Relaxed structures: NbCu2

Films of NbCu2 were cut with (110) or (101) faces. Each has the bulk's composition, and bare surfaces. Indices refer to the conventional cell of the ordered crystal (I4/mmm). On the cubic axes of the simpler crystal in which Cu and Nb aren't told apart, (110) is of the type {100} and (101) is of the type {331}. The in-plane lattice was held at the bulk's, and all atoms relaxed.

The (110) surface of NbCu2 (I4/mmm), 9.6 Å film, relaxed in r2SCAN:
15
Lattice="3.8553 0 0 -1.9276 5.5199 0 0 0 20.6544" pbc="T T F"
Nb 1.928 0 6.527
Cu 0 1.99 6.563
Cu 1.928 3.53 6.563
Nb 0 0 8.346
Cu 1.928 1.962 8.424
Cu 0 3.558 8.424
Nb 1.928 0 10.327
Cu 0 1.962 10.327
Cu 1.928 3.558 10.327
Cu 1.928 1.962 12.23
Cu 0 3.558 12.23
Nb 0 0 12.309
Nb 1.928 0 14.127
Cu 0 1.99 14.092
Cu 1.928 3.53 14.092

The (110) surface of NbCu2 (I4/mmm), 9.6 Å film, relaxed in PBEsol:
15
Lattice="3.8272 0 0 -1.9136 5.5015 0 0 0 20.6544" pbc="T T F"
Nb 1.914 0 6.556
Cu 0 1.975 6.584
Cu 1.914 3.526 6.584
Nb 0 0 8.365
Cu 1.914 1.949 8.436
Cu 0 3.553 8.436
Nb 1.914 0 10.327
Cu 0 1.948 10.327
Cu 1.914 3.553 10.327
Cu 1.914 1.949 12.218
Cu 0 3.553 12.218
Nb 0 0 12.29
Nb 1.914 0 14.099
Cu 0 1.975 14.07
Cu 1.914 3.526 14.07

The (101) surface of NbCu2 (I4/mmm), 10.5 Å film, relaxed in r2SCAN:
12
Lattice="2.7261 0 0 -1.363 5.6857 0 0 0 22.5747" pbc="T T F"
Cu 1.363 1.572 6.59
Nb 1.363 5.033 7.37
Cu 0 2.811 8.183
Cu 1.363 0.925 9.128
Nb 1.363 4.412 9.983
Cu 0 2.138 10.783
Cu 1.363 0.305 11.791
Nb 1.363 3.716 12.591
Cu 0 1.517 13.446
Cu 0 5.317 14.392
Nb 1.363 3.095 15.205
Cu 0 0.871 15.985

The (101) surface of NbCu2 (I4/mmm), 10.5 Å film, relaxed in PBEsol:
12
Lattice="2.7062 0 0 -1.3531 5.6654 0 0 0 22.5747" pbc="T T F"
Cu 1.353 1.558 6.624
Nb 1.353 5.008 7.392
Cu 0 2.806 8.214
Cu 1.353 0.91 9.14
Nb 1.353 4.397 9.994
Cu 0 2.136 10.789
Cu 1.353 0.297 11.786
Nb 1.353 3.702 12.58
Cu 0 1.524 13.435
Cu 0 5.293 14.361
Nb 1.353 3.091 15.182
Cu 0 0.876 15.95
